Relaxed structures: RuSi

In RuSi, one Ru atom in 16 was replaced by Mn, Fe or Ni. All runs used one cell of 32 atoms, in which the atoms and the lattice relaxed.

Mn substituting for Ru in RuSi (P213), 1 in 16, relaxed in PBE (VASP):
{"group": "R3", "cell": {"a": 13.357, "c": 8.181}, "sites": [["Mn", "3a", 0, 0, 0.6199], ["Ru", "9b", 0.0025, 0.6265, 0.1263], ["Ru", "9b", 0.0031, 0.1262, 0.1264], ["Ru", "9b", 0.0402, 0.209, 0.461], ["Ru", "9b", 0.1661, 0.3336, 0.9541], ["Ru", "9b", 0.171, 0.4616, 0.4591], ["Si", "3a", 0, 0, 0.9054], ["Si", "9b", 0.0005, 0.4999, 0.9121], ["Si", "9b", 0.05, 0.8595, 0.6956], ["Si", "9b", 0.0546, 0.3572, 0.6953], ["Si", "9b", 0.1356, 0.1108, 0.3653], ["Si", "9b", 0.1421, 0.696, 0.6964]]}

Fe substituting for Ru in RuSi (P213), 1 in 16, relaxed in PBE (VASP):
{"group": "R3", "cell": {"a": 13.347, "c": 8.181}, "sites": [["Fe", "3a", 0, 0, 0.6199], ["Ru", "9b", 0.0028, 0.6265, 0.1264], ["Ru", "9b", 0.0034, 0.1264, 0.1262], ["Ru", "9b", 0.0401, 0.2084, 0.4618], ["Ru", "9b", 0.1661, 0.3335, 0.9538], ["Ru", "9b", 0.1719, 0.4618, 0.4593], ["Si", "3a", 0, 0, 0.9063], ["Si", "9b", 0.0008, 0.5003, 0.9124], ["Si", "9b", 0.0501, 0.8598, 0.6954], ["Si", "9b", 0.0546, 0.3575, 0.6954], ["Si", "9b", 0.1364, 0.1113, 0.3639], ["Si", "9b", 0.1417, 0.6959, 0.6965]]}

Ni substituting for Ru in RuSi (P213), 1 in 16, relaxed in PBE (VASP):
{"group": "R3", "cell": {"a": 13.336, "c": 8.202}, "sites": [["Ni", "3a", 0, 0, 0.1094], ["Ru", "9b", 0.0001, 0.4995, 0.1212], ["Ru", "9b", 0.0026, 0.6262, 0.6261], ["Ru", "9b", 0.0035, 0.1266, 0.627], ["Ru", "9b", 0.0391, 0.208, 0.96], ["Ru", "9b", 0.1739, 0.4642, 0.9638], ["Si", "3a", 0, 0, 0.4043], ["Si", "9b", 0.0509, 0.8597, 0.1964], ["Si", "9b", 0.0535, 0.356, 0.1957], ["Si", "9b", 0.1366, 0.1124, 0.8616], ["Si", "9b", 0.142, 0.696, 0.1967], ["Si", "9b", 0.1654, 0.3341, 0.7469]]}
